Relaxed structures: BaSrRu2O6

In BaSrRu2O6, every Ba atom was replaced by Ca or Pb. Each began in the structure of BaSrRu2O6, and the atoms and the lattice relaxed within its symmetry.

BaSrRu2O6 (Fm-3m), spin-polarized, unstable to distortion according to a learned potential, relaxed in LAK (VASP) (doubtful):
{"group": "Fm-3m", "cell": {"a": 8.086}, "sites": [["Ba", "4b", 0, 0, 0.5], ["O", "24d", 0, 0.25, 0.25], ["Ru", "8c", 0.25, 0.25, 0.25], ["Sr", "4a", 0, 0, 0]]}

CaSrRu2O6 (Fm-3m), spin-polarized, unstable to distortion according to a learned potential, relaxed in PBEsol (GPAW):
{"group": "Fm-3m", "cell": {"a": 7.773}, "sites": [["Ca", "4b", 0, 0, 0.5], ["O", "24d", 0, 0.25, 0.25], ["Ru", "8c", 0.25, 0.25, 0.25], ["Sr", "4a", 0, 0, 0]]}

CaSrRu2O6 (Fm-3m), spin-polarized, unstable to distortion according to a learned potential, relaxed in LAK (VASP):
{"group": "Fm-3m", "cell": {"a": 7.928}, "sites": [["Ca", "4b", 0, 0, 0.5], ["O", "24d", 0, 0.25, 0.25], ["Ru", "8c", 0.25, 0.25, 0.25], ["Sr", "4a", 0, 0, 0]]}

PbSrRu2O6 (Fm-3m), spin-polarized, unstable to distortion according to a learned potential, relaxed in PBEsol (GPAW):
{"group": "Fm-3m", "cell": {"a": 7.838}, "sites": [["O", "24d", 0, 0.25, 0.25], ["Pb", "4b", 0, 0, 0.5], ["Ru", "8c", 0.25, 0.25, 0.25], ["Sr", "4a", 0, 0, 0]]}

PbSrRu2O6 (Fm-3m), spin-polarized, unstable to distortion according to a learned potential, relaxed in LAK (VASP):
{"group": "Fm-3m", "cell": {"a": 8.014}, "sites": [["O", "24d", 0, 0.25, 0.25], ["Pb", "4b", 0, 0, 0.5], ["Ru", "8c", 0.25, 0.25, 0.25], ["Sr", "4a", 0, 0, 0]]}

PbSrRu2O6 (Fm-3m), held on the lattice of BaSrRu2O6, spin-polarized, relaxed in PBEsol (GPAW):
{"group": "Fm-3m", "cell": {"a": 7.891}, "sites": [["O", "24d", 0, 0.25, 0.25], ["Pb", "4b", 0, 0, 0.5], ["Ru", "8c", 0.25, 0.25, 0.25], ["Sr", "4a", 0, 0, 0]]}

PbSrRu2O6 (Fm-3m), held on the lattice of BaSrRu2O6, spin-polarized, relaxed in LAK (VASP) (doubtful):
{"group": "Fm-3m", "cell": {"a": 8.086}, "sites": [["O", "24d", 0, 0.25, 0.25], ["Pb", "4b", 0, 0, 0.5], ["Ru", "8c", 0.25, 0.25, 0.25], ["Sr", "4a", 0, 0, 0]]}
